Relaxed structures: ThCdNAs

In ThCdNAs, one N atom in 8 was replaced by C, P or S. All runs used one cell of 32 atoms, in which the atoms and the lattice relaxed.

ThCdNAs (R-3m), relaxed in r2SCAN+D4:
{"group": "R-3m", "cell": {"a": 4.179, "c": 32.868}, "sites": [["As", "6c", 0, 0, 0.3928], ["Cd", "6c", 0, 0, 0.3043], ["N", "6c", 0, 0, 0.1935], ["Th", "6c", 0, 0, 0.1236]]}

C substituting for N in ThCdNAs (R-3m), 1 in 8, relaxed in r2SCAN:
{"group": "R3m", "cell": {"a": 8.379, "c": 33.344}, "sites": [["As", "3a", 0, 0, 0.1086], ["As", "3a", 0, 0, 0.892], ["As", "9b", 0.0012, 0.5006, 0.108], ["As", "9b", 0.1671, 0.3341, 0.226], ["C", "3a", 0, 0, 0.6944], ["Cd", "3a", 0, 0, 0.1962], ["Cd", "3a", 0, 0, 0.8032], ["Cd", "9b", 0.1669, 0.3338, 0.5288], ["Cd", "9b", 0.167, 0.334, 0.1382], ["N", "3a", 0, 0, 0.3062], ["N", "9b", 0.168, 0.336, 0.0264], ["N", "9b", 0.1692, 0.3385, 0.6395], ["Th", "3a", 0, 0, 0.3751], ["Th", "3a", 0, 0, 0.6242], ["Th", "9b", 0.0008, 0.5004, 0.6241], ["Th", "9b", 0.1676, 0.3353, 0.709]]}

C substituting for N in ThCdNAs (R-3m), 1 in 8, relaxed in PBEsol:
{"group": "R3m", "cell": {"a": 8.293, "c": 32.894}, "sites": [["As", "3a", 0, 0, 0.3927], ["As", "3a", 0, 0, 0.608], ["As", "9b", 0.0004, 0.5002, 0.6071], ["As", "9b", 0.167, 0.334, 0.7266], ["C", "3a", 0, 0, 0.195], ["Cd", "3a", 0, 0, 0.304], ["Cd", "3a", 0, 0, 0.6957], ["Cd", "9b", 0.1668, 0.3336, 0.0284], ["Cd", "9b", 0.1674, 0.3348, 0.6385], ["N", "3a", 0, 0, 0.8058], ["N", "9b", 0.168, 0.336, 0.5268], ["N", "9b", 0.169, 0.338, 0.1392], ["Th", "3a", 0, 0, 0.1239], ["Th", "3a", 0, 0, 0.8755], ["Th", "9b", 0.0005, 0.5002, 0.1237], ["Th", "9b", 0.1678, 0.3357, 0.2094]]}

C substituting for N in ThCdNAs (R-3m), 1 in 8, relaxed in r2SCAN+D4:
{"group": "R3m", "cell": {"a": 8.355, "c": 33.163}, "sites": [["As", "3a", 0, 0, 0.3921], ["As", "3a", 0, 0, 0.6086], ["As", "9b", 0.0011, 0.5005, 0.6078], ["As", "9b", 0.1671, 0.3342, 0.726], ["C", "3a", 0, 0, 0.1946], ["Cd", "3a", 0, 0, 0.3034], ["Cd", "3a", 0, 0, 0.6961], ["Cd", "9b", 0.167, 0.3339, 0.0287], ["Cd", "9b", 0.1671, 0.3342, 0.6383], ["N", "3a", 0, 0, 0.8061], ["N", "9b", 0.1679, 0.3358, 0.5266], ["N", "9b", 0.1691, 0.3382, 0.1394], ["Th", "3a", 0, 0, 0.124], ["Th", "3a", 0, 0, 0.8753], ["Th", "9b", 0.0006, 0.5003, 0.1239], ["Th", "9b", 0.1679, 0.3358, 0.2092]]}

P substituting for N in ThCdNAs (R-3m), 1 in 8, relaxed in r2SCAN:
{"group": "R3m", "cell": {"a": 8.502, "c": 33.088}, "sites": [["As", "3a", 0, 0, 0.1082], ["As", "3a", 0, 0, 0.8884], ["As", "9b", 0.0023, 0.5011, 0.1068], ["As", "9b", 0.1674, 0.3349, 0.2256], ["Cd", "3a", 0, 0, 0.1988], ["Cd", "3a", 0, 0, 0.8015], ["Cd", "9b", 0.0025, 0.5013, 0.805], ["Cd", "9b", 0.007, 0.5035, 0.1956], ["N", "3a", 0, 0, 0.6929], ["N", "9b", 0.0108, 0.5054, 0.6939], ["N", "9b", 0.1676, 0.3352, 0.6403], ["P", "3a", 0, 0, 0.3005], ["Th", "3a", 0, 0, 0.3815], ["Th", "3a", 0, 0, 0.6247], ["Th", "9b", 0.0307, 0.5154, 0.6238], ["Th", "9b", 0.1675, 0.335, 0.7102]]}

P substituting for N in ThCdNAs (R-3m), 1 in 8, relaxed in PBEsol:
{"group": "R3m", "cell": {"a": 8.409, "c": 32.638}, "sites": [["As", "3a", 0, 0, 0.1116], ["As", "3a", 0, 0, 0.8926], ["As", "9b", 0.1676, 0.3351, 0.227], ["As", "9b", 0.1679, 0.3357, 0.4397], ["Cd", "3a", 0, 0, 0.1977], ["Cd", "3a", 0, 0, 0.8038], ["Cd", "9b", 0.1671, 0.3342, 0.5283], ["Cd", "9b", 0.1716, 0.3431, 0.1376], ["N", "3a", 0, 0, 0.3064], ["N", "9b", 0.1667, 0.3335, 0.0266], ["N", "9b", 0.171, 0.342, 0.6392], ["P", "3a", 0, 0, 0.7006], ["Th", "3a", 0, 0, 0.3759], ["Th", "3a", 0, 0, 0.6188], ["Th", "9b", 0.0001, 0.5, 0.6226], ["Th", "9b", 0.1825, 0.3651, 0.7099]]}

P substituting for N in ThCdNAs (R-3m), 1 in 8, relaxed in r2SCAN+D4:
{"group": "R3m", "cell": {"a": 8.472, "c": 32.951}, "sites": [["As", "3a", 0, 0, 0.1116], ["As", "3a", 0, 0, 0.8919], ["As", "9b", 0.001, 0.5005, 0.1075], ["As", "9b", 0.1677, 0.3354, 0.2265], ["Cd", "3a", 0, 0, 0.1982], ["Cd", "3a", 0, 0, 0.8018], ["Cd", "9b", 0.1678, 0.3356, 0.5283], ["Cd", "9b", 0.1704, 0.3408, 0.1378], ["N", "3a", 0, 0, 0.3069], ["N", "9b", 0.0014, 0.5007, 0.6932], ["N", "9b", 0.1717, 0.3434, 0.6393], ["P", "3a", 0, 0, 0.6997], ["Th", "3a", 0, 0, 0.3755], ["Th", "3a", 0, 0, 0.6185], ["Th", "9b", 0.0012, 0.5006, 0.6229], ["Th", "9b", 0.182, 0.364, 0.7097]]}

S substituting for N in ThCdNAs (R-3m), 1 in 8, spin-polarized, relaxed in r2SCAN:
{"group": "R3m", "cell": {"a": 8.489, "c": 33.095}, "sites": [["As", "3a", 0, 0, 0.1071], ["As", "3a", 0, 0, 0.8881], ["As", "9b", 0.0004, 0.5002, 0.8924], ["As", "9b", 0.0016, 0.5008, 0.107], ["Cd", "3a", 0, 0, 0.1972], ["Cd", "3a", 0, 0, 0.8026], ["Cd", "9b", 0.0024, 0.5012, 0.8048], ["Cd", "9b", 0.0079, 0.5039, 0.1958], ["N", "3a", 0, 0, 0.6939], ["N", "9b", 0.0047, 0.5024, 0.3073], ["N", "9b", 0.1679, 0.3359, 0.027], ["S", "3a", 0, 0, 0.2993], ["Th", "3a", 0, 0, 0.3807], ["Th", "3a", 0, 0, 0.6247], ["Th", "9b", 0.0001, 0.5, 0.377], ["Th", "9b", 0.0383, 0.5191, 0.6243]]}

S substituting for N in ThCdNAs (R-3m), 1 in 8, spin-polarized, relaxed in PBEsol:
{"group": "R3m", "cell": {"a": 8.399, "c": 32.623}, "sites": [["As", "3a", 0, 0, 0.3888], ["As", "3a", 0, 0, 0.6064], ["As", "9b", 0.0012, 0.5006, 0.6066], ["As", "9b", 0.0029, 0.5015, 0.3937], ["Cd", "3a", 0, 0, 0.303], ["Cd", "3a", 0, 0, 0.6955], ["Cd", "9b", 0.0015, 0.5007, 0.3049], ["Cd", "9b", 0.0092, 0.5046, 0.6958], ["N", "3a", 0, 0, 0.1941], ["N", "9b", 0.0039, 0.5019, 0.8069], ["N", "9b", 0.1681, 0.3362, 0.5272], ["S", "3a", 0, 0, 0.7989], ["Th", "3a", 0, 0, 0.1241], ["Th", "3a", 0, 0, 0.8808], ["Th", "9b", 0.0367, 0.5183, 0.1237], ["Th", "9b", 0.1667, 0.3334, 0.2106]]}

S substituting for N in ThCdNAs (R-3m), 1 in 8, spin-polarized, relaxed in r2SCAN+D4:
{"group": "R3m", "cell": {"a": 8.459, "c": 32.945}, "sites": [["As", "3a", 0, 0, 0.1119], ["As", "3a", 0, 0, 0.893], ["As", "9b", 0.1671, 0.3342, 0.4407], ["As", "9b", 0.1675, 0.335, 0.2263], ["Cd", "3a", 0, 0, 0.1974], ["Cd", "3a", 0, 0, 0.8032], ["Cd", "9b", 0.1679, 0.3357, 0.5284], ["Cd", "9b", 0.1707, 0.3415, 0.1377], ["N", "3a", 0, 0, 0.3059], ["N", "9b", 0.0025, 0.5013, 0.3062], ["N", "9b", 0.1692, 0.3384, 0.0262], ["S", "3a", 0, 0, 0.7008], ["Th", "3a", 0, 0, 0.3755], ["Th", "3a", 0, 0, 0.6192], ["Th", "9b", 0.1668, 0.3336, 0.9562], ["Th", "9b", 0.1857, 0.3715, 0.7093]]}
